Relaxed structures: InTaO4

One point defect at a time was put into InTaO4: Ta-on-In antisite; O interstitial. The perfect cell has 24 atoms. Its lattice was held, and the atoms relaxed.

A neutral Ta-on-In antisite in InTaO4 (Pnc2), 24-atom cell, spin-polarized, relaxed in r2SCAN:
24
Lattice="-5.2371 4.8043 0 5.2371 4.8043 0 0 -4.8043 -5.7742" pbc="T T T"
In 0 -4.804 -5.773
Ta 0 0 -5.708
O -3.379 -1.144 -5.377
O 1.749 -1.133 -5.438
O -1.749 1.133 -5.438
O 3.379 1.144 -5.377
O -0.925 -0.995 -4.142
O -4.216 1.01 -4.105
O 0.925 0.995 -4.142
O -1.021 3.794 -4.105
Ta -2.608 -0.007 -3.744
Ta 2.608 0.007 -3.744
In 0.001 2.43 -2.867
In -0.001 7.178 -2.867
O 3.378 1.244 -2.512
O -1.827 1.27 -2.509
O -3.41 3.534 -2.509
O 1.859 3.561 -2.512
O 0.988 1.398 -1.229
O 4.249 3.407 -1.229
O -0.946 3.5 -1.111
O 0.946 6.109 -1.111
Ta -2.619 2.402 -0.872
Ta 2.619 2.402 -0.852

A neutral Ta-on-In antisite in InTaO4 (Pnc2), 24-atom cell, spin-polarized, relaxed in PBEsol (doubtful):
24
Lattice="-5.2385 4.7976 0 5.2385 4.7976 0 0 -4.7976 -5.7642" pbc="T T T"
In 0 -4.798 -5.763
Ta 0 0 -5.673
O -3.359 -1.154 -5.369
O 1.711 -1.126 -5.439
O -1.711 1.126 -5.439
O 3.359 1.154 -5.369
O -0.906 -0.988 -4.136
O -4.208 1.005 -4.11
O 0.906 0.988 -4.136
O -1.03 3.793 -4.11
Ta -2.603 -0.011 -3.758
Ta 2.603 0.011 -3.758
In 0.002 2.439 -2.861
In -0.002 7.156 -2.861
O 3.356 1.242 -2.496
O -1.836 1.268 -2.499
O -3.403 3.529 -2.499
O 1.883 3.556 -2.496
O 0.982 1.399 -1.213
O 4.257 3.399 -1.213
O -0.943 3.516 -1.084
O 0.943 6.079 -1.084
Ta -2.619 2.399 -0.9
Ta 2.619 2.399 -0.871

A neutral O interstitial in InTaO4 (Pnc2), 24-atom cell, relaxed in r2SCAN:
25
Lattice="-5.2371 4.8043 0 5.2371 4.8043 0 0 -4.8043 -5.7742" pbc="T T T"
O 1.791 -1.164 -5.459
O -3.508 -1.169 -5.376
O -1.812 1.063 -5.323
O 3.339 1.13 -5.339
O -4.237 1.151 -4.294
O -1.015 -1.029 -4.153
O -1.138 3.708 -4.163
O 0.951 0.959 -4.131
Ta -2.687 -0.024 -3.788
Ta 2.557 -0.034 -3.655
In -0.192 2.253 -2.938
In 5.176 2.366 -2.917
O 2.225 3.133 -2.668
O 1.069 4.036 -2.606
O -1.966 1.124 -2.458
O -3.483 3.511 -2.492
O -1.776 5.885 -2.421
O 0.967 1.381 -1.284
O -1.119 3.295 -1.231
O 4.208 3.312 -1.161
O 0.898 6.209 -1.198
Ta -2.726 2.347 -0.764
Ta 2.599 2.306 -0.722
In -0.032 4.696 -0.073
In 5.147 4.803 -0.008

A neutral O interstitial in InTaO4 (Pnc2), 24-atom cell, relaxed in PBEsol:
25
Lattice="-5.2385 4.7976 0 5.2385 4.7976 0 0 -4.7976 -5.7642" pbc="T T T"
O -3.484 -1.176 -5.388
O 1.777 -1.186 -5.371
O 3.346 1.105 -5.351
O -1.754 1.04 -5.29
O -4.207 1.172 -4.366
O 0.965 0.965 -4.159
O -1.138 3.724 -4.161
O -1.047 -1.067 -4.126
Ta -2.684 -0.031 -3.809
Ta 2.546 -0.047 -3.644
In -0.207 2.215 -2.976
In 5.17 2.307 -2.916
O 0.987 3.97 -2.767
O -1.989 1.198 -2.508
O -3.515 3.51 -2.474
O 3.402 1.118 -2.42
O 2.287 3.513 -2.291
O 0.977 1.387 -1.315
O -1.112 3.285 -1.238
O 0.929 6.131 -1.237
O 4.238 3.221 -1.13
Ta -2.714 2.318 -0.793
Ta 2.577 2.274 -0.661
In -0.023 4.659 -0.075
In 5.15 4.769 -0.035
